Relaxed structures: SiO2

Shear strain was applied to SiO2 between [11-20] and [0001]. The strain is the decrease of the right angle between them, in hundredths of a radian. Only the atoms relaxed in the strained cells.

SiO2 (P3221), relaxed in LDA (GPAW):
{"group": "P3_221", "cell": {"a": 4.866, "c": 5.375}, "sites": [["O", "6c", 0.1282, 0.719, 0.5587], ["Si", "3a", 0, 0.462, "1/3"]]}

SiO2 (P3221), relaxed in LAK (VASP):
{"group": "P3_221", "cell": {"a": 4.897, "c": 5.401}, "sites": [["O", "6c", 0.1404, 0.7276, 0.551], ["Si", "3a", 0, 0.4666, "1/3"]]}

SiO2 (P3221), +1.2% shear strain between [11-20] and [0001], relaxed in HSE06 (VASP):
9
Lattice="2.4963 0.0149 4.3237 2.4963 0.0149 -4.3237 0.0329 5.477 0" pbc="T T T"
O 2.291 2.941 -2.541
Si 3.7 3.672 -2.263
Si 1.216 1.832 -2.074
O 3.557 4.756 -1.08
O 1.697 1.142 -0.702
Si 2.606 0.018 0.014
O 1.678 4.408 0.718
O 3.562 0.72 1.104
O 2.291 2.554 2.502

SiO2 (P3221), +1.2% shear strain between [11-20] and [0001], relaxed in PBEsol (VASP):
9
Lattice="2.4792 0.0149 4.294 2.4792 0.0149 -4.294 0.0327 5.4526 0" pbc="T T T"
O 2.2 2.99 -2.536
Si 3.657 3.656 -2.279
Si 1.189 1.824 -2.028
O 3.586 4.803 -1.133
O 1.705 1.196 -0.625
Si 2.624 0.018 0.013
O 1.695 4.321 0.638
O 3.587 0.658 1.151
O 2.2 2.479 2.504

SiO2 (P3221), +1.2% shear strain between [11-20] and [0001], relaxed in r2SCAN (VASP):
9
Lattice="2.4625 0.0148 4.2652 2.4625 0.0148 -4.2652 0.0325 5.4231 0" pbc="T T T"
O 2.174 2.982 -2.516
Si 3.629 3.636 -2.27
Si 1.176 1.814 -2.007
O 3.566 4.786 -1.137
O 1.7 1.195 -0.612
Si 2.615 0.017 0.012
O 1.692 4.289 0.625
O 3.566 0.649 1.154
O 2.174 2.458 2.486

SiO2 (P3221), +1.2% shear strain between [11-20] and [0001], relaxed in LDA (GPAW):
9
Lattice="2.4328 0.0147 4.2138 2.4328 0.0147 -4.2138 0.0321 5.3767 0" pbc="T T T"
O 2.078 3.011 -2.503
Si 3.568 3.605 -2.272
Si 1.145 1.798 -1.952
O 3.576 4.803 -1.176
O 1.698 1.24 -0.536
Si 2.617 0.017 0.012
O 1.692 4.195 0.547
O 3.573 0.589 1.191
O 2.077 2.38 2.476

SiO2 (P3221), +2.4% shear strain between [11-20] and [0001], relaxed in HSE06 (VASP):
9
Lattice="2.4963 0.0299 4.3237 2.4963 0.0299 -4.3237 0.0659 5.477 0" pbc="T T T"
O 2.309 2.95 -2.561
Si 3.71 3.694 -2.269
Si 1.24 1.838 -2.083
O 3.569 4.751 -1.065
O 1.723 1.175 -0.698
Si 2.604 0.035 0.027
O 1.685 4.448 0.731
O 3.581 0.723 1.112
O 2.309 2.564 2.481

SiO2 (P3221), +2.4% shear strain between [11-20] and [0001], relaxed in PBEsol (VASP):
9
Lattice="2.4792 0.0297 4.294 2.4792 0.0297 -4.294 0.0654 5.4526 0" pbc="T T T"
O 2.218 2.999 -2.551
Si 3.668 3.677 -2.284
Si 1.211 1.83 -2.034
O 3.602 4.805 -1.122
O 1.728 1.227 -0.621
Si 2.624 0.035 0.025
O 1.705 4.355 0.647
O 3.603 0.664 1.159
O 2.216 2.486 2.487

SiO2 (P3221), +2.4% shear strain between [11-20] and [0001], relaxed in r2SCAN (VASP):
9
Lattice="2.4625 0.0296 4.2652 2.4625 0.0296 -4.2652 0.065 5.4231 0" pbc="T T T"
O 2.191 2.99 -2.53
Si 3.64 3.657 -2.275
Si 1.198 1.82 -2.013
O 3.583 4.789 -1.127
O 1.721 1.225 -0.608
Si 2.614 0.034 0.025
O 1.704 4.321 0.633
O 3.582 0.656 1.16
O 2.19 2.466 2.47

SiO2 (P3221), +2.4% shear strain between [11-20] and [0001], relaxed in LDA (GPAW):
9
Lattice="2.4328 0.0293 4.2138 2.4328 0.0293 -4.2138 0.0642 5.3767 0" pbc="T T T"
O 2.094 3.02 -2.515
Si 3.58 3.626 -2.277
Si 1.165 1.805 -1.958
O 3.594 4.809 -1.167
O 1.717 1.268 -0.532
Si 2.617 0.034 0.024
O 1.706 4.225 0.553
O 3.587 0.598 1.196
O 2.092 2.387 2.461

SiO2 (P3221), +3.6% shear strain between [11-20] and [0001], relaxed in HSE06 (VASP):
9
Lattice="2.4963 0.0448 4.3237 2.4963 0.0448 -4.3237 0.0988 5.477 0" pbc="T T T"
O 2.33 2.957 -2.581
Si 3.721 3.715 -2.274
Si 1.265 1.844 -2.093
O 3.577 4.742 -1.046
O 1.748 1.206 -0.696
Si 2.602 0.053 0.041
O 1.69 4.492 0.748
O 3.599 0.727 1.118
O 2.329 2.576 2.459

SiO2 (P3221), +3.6% shear strain between [11-20] and [0001], relaxed in PBEsol (VASP):
9
Lattice="2.4792 0.0446 4.294 2.4792 0.0446 -4.294 0.0981 5.4526 0" pbc="T T T"
O 2.235 3.007 -2.567
Si 3.679 3.698 -2.289
Si 1.233 1.836 -2.042
O 3.617 4.804 -1.107
O 1.751 1.257 -0.618
Si 2.623 0.053 0.039
O 1.714 4.393 0.658
O 3.62 0.671 1.165
O 2.233 2.494 2.468

SiO2 (P3221), +3.6% shear strain between [11-20] and [0001], relaxed in r2SCAN (VASP):
9
Lattice="2.4625 0.0444 4.2652 2.4625 0.0444 -4.2652 0.0975 5.4231 0" pbc="T T T"
O 2.208 2.999 -2.545
Si 3.652 3.679 -2.28
Si 1.219 1.826 -2.02
O 3.599 4.79 -1.114
O 1.742 1.254 -0.606
Si 2.614 0.052 0.037
O 1.715 4.356 0.644
O 3.598 0.663 1.166
O 2.206 2.473 2.453

SiO2 (P3221), +3.6% shear strain between [11-20] and [0001], relaxed in LDA (GPAW):
9
Lattice="2.4328 0.044 4.2138 2.4328 0.044 -4.2138 0.0963 5.3767 0" pbc="T T T"
O 2.11 3.028 -2.525
Si 3.592 3.647 -2.281
Si 1.186 1.811 -1.964
O 3.613 4.816 -1.158
O 1.735 1.294 -0.53
Si 2.617 0.051 0.036
O 1.72 4.254 0.56
O 3.602 0.609 1.201
O 2.107 2.393 2.447

SiO2 (P3221), +3.6% shear strain between [11-20] and [0001], relaxed in LAK (VASP):
9
Lattice="2.4484 0.0442 4.2407 2.4484 0.0442 -4.2407 0.0969 5.4014 0" pbc="T T T"
O 2.175 3.002 -2.53
Si 3.625 3.664 -2.277
Si 1.206 1.819 -1.997
O 3.593 4.791 -1.127
O 1.737 1.261 -0.583
Si 2.611 0.051 0.036
O 1.715 4.319 0.618
O 3.588 0.648 1.175
O 2.173 2.448 2.445
